Relaxed structures: Rb2MnF6

In Rb2MnF6, the spins of the Mn atoms were started parallel, alternating in sign from one plane of Mn to the next, or absent. The atoms, the lattice and the sizes of the moments relaxed in each state.

Rb2MnF6 (P63mc), spins ferromagnetic, relaxed in r2SCAN (VASP):
{"group": "P6_3mc", "cell": {"a": 5.898, "c": 9.572}, "sites": [["F", "6c", 0.0449, 0.5224, 0.145], ["F", "6c", 0.1852, 0.3704, 0.3616], ["Mn", "2b", "1/3", "2/3", 0.2562], ["Rb", "2a", 0, 0, 0.0997], ["Rb", "2b", "1/3", "2/3", 0.8742]]}

Rb2MnF6 (P63mc), spins ferromagnetic, relaxed in PBEsol (Quantum ESPRESSO):
{"group": "P6_3mc", "cell": {"a": 5.901, "c": 9.642}, "sites": [["F", "6c", 0.0456, 0.5228, 0.1459], ["F", "6c", 0.1856, 0.3712, 0.3606], ["Mn", "2b", "1/3", "2/3", 0.2561], ["Rb", "2a", 0, 0, 0.1006], ["Rb", "2b", "1/3", "2/3", 0.8738]]}

Rb2MnF6 (P63mc), spins alternating (0001) planes, relaxed in r2SCAN (VASP):
{"group": "P6_3mc", "cell": {"a": 5.898, "c": 9.572}, "sites": [["F", "6c", 0.0449, 0.5224, 0.645], ["F", "6c", 0.1852, 0.3705, 0.8615], ["Mn", "2b", "1/3", "2/3", 0.7562], ["Rb", "2a", 0, 0, 0.0997], ["Rb", "2b", "1/3", "2/3", 0.3742]]}

Rb2MnF6 (started in P63mc), spins alternating (0001) planes, relaxed in PBEsol (Quantum ESPRESSO):
{"group": "P3m1", "cell": {"a": 5.902, "c": 9.651}, "sites": [["F", "3d", 0.0456, 0.5228, 0.646], ["F", "3d", 0.1856, 0.3712, 0.8605], ["F", "3d", 0.3713, 0.1856, 0.3604], ["F", "3d", 0.5228, 0.0456, 0.146], ["Mn", "1b", "1/3", "2/3", 0.7561], ["Mn", "1c", "2/3", "1/3", 0.256], ["Rb", "1a", 0, 0, 0.1006], ["Rb", "1a", 0, 0, 0.6006], ["Rb", "1b", "1/3", "2/3", 0.3738], ["Rb", "1c", "2/3", "1/3", 0.8738]]}

Rb2MnF6 (P63mc), no spin, relaxed in r2SCAN (VASP):
{"group": "P6_3mc", "cell": {"a": 5.859, "c": 9.564}, "sites": [["F", "6c", 0.0431, 0.5215, 0.1449], ["F", "6c", 0.1848, 0.3697, 0.3614], ["Mn", "2b", "1/3", "2/3", 0.2557], ["Rb", "2a", 0, 0, 0.0999], ["Rb", "2b", "1/3", "2/3", 0.8752]]}

Rb2MnF6 (P63mc), no spin, relaxed in PBEsol (Quantum ESPRESSO):
{"group": "P6_3mc", "cell": {"a": 5.862, "c": 9.647}, "sites": [["F", "6c", 0.0438, 0.5219, 0.1461], ["F", "6c", 0.1852, 0.3704, 0.3603], ["Mn", "2b", "1/3", "2/3", 0.2556], ["Rb", "2a", 0, 0, 0.1003], ["Rb", "2b", "1/3", "2/3", 0.8749]]}
